Crystal record: Ti3W5 (C2/m)

The starting structure is that of W (Fm-3m), with 3/8 of the W replaced by Ti in one ordered arrangement.

How was it computed?
We optimised the atoms and lattice with plane-wave PBEsol in our DFT code, keeping the symmetry. For comparison we relaxed it with the machine-learned potential PET-OMat-S.

Computing times, on virtual CPUs of a shared AMD EPYC server
Method | k-points | One run
PBEsol (our DFT code) | 13×13×5 | 51 s on 2 CPUs
r2SCAN (GPAW) | 13×13×5 | not given
PET-OMat-S | n/a | under 1 s on 1 CPU
One run is the wall time to compute the 8-atom cell from scratch, at fixed geometry with those k-points, plus any analysis of its bands, orbitals and charges, which differs between methods.

The density of states is a broadened average over interpolated bands, and can be 20% or more from the value at the Fermi level itself. The k-mesh alone can make changes of about 3% in the density of states, so its trend here is hardly resolved.

Where are the atoms?
The crystal is monoclinic (C2/m). Its primitive cell in fractional coordinates:
a, b, c = 5.236, 5.236, 8.928 Å; α, β, γ = 114.62°, 114.62°, 34.97°
Ti 0 0 0
Ti 0.7606 0.7606 0.1346
Ti 0.2394 0.2394 0.8654
W 0.5049 0.5049 0.2549
W 0.2475 0.2475 0.3754
W 0 0 0.5
W 0.7525 0.7525 0.6246
W 0.4951 0.4951 0.7451

What does the calculation predict?
Property | Method and value
Formation energy (eV/atom) | PBEsol gives −0.030, PET-OMat-S gives −0.020
Bulk modulus (GPa) | PBEsol gives 219, PET-OMat-S gives 193
Density of states within 0.4 eV of E_F (states/eV per atom) | PBEsol gives 0.96
Shear modulus (GPa) | PBEsol gives 93, PET-OMat-S gives 69

What is known of its stability?
At 0 K, PBEsol finds no imaginary vibration at the zone centre.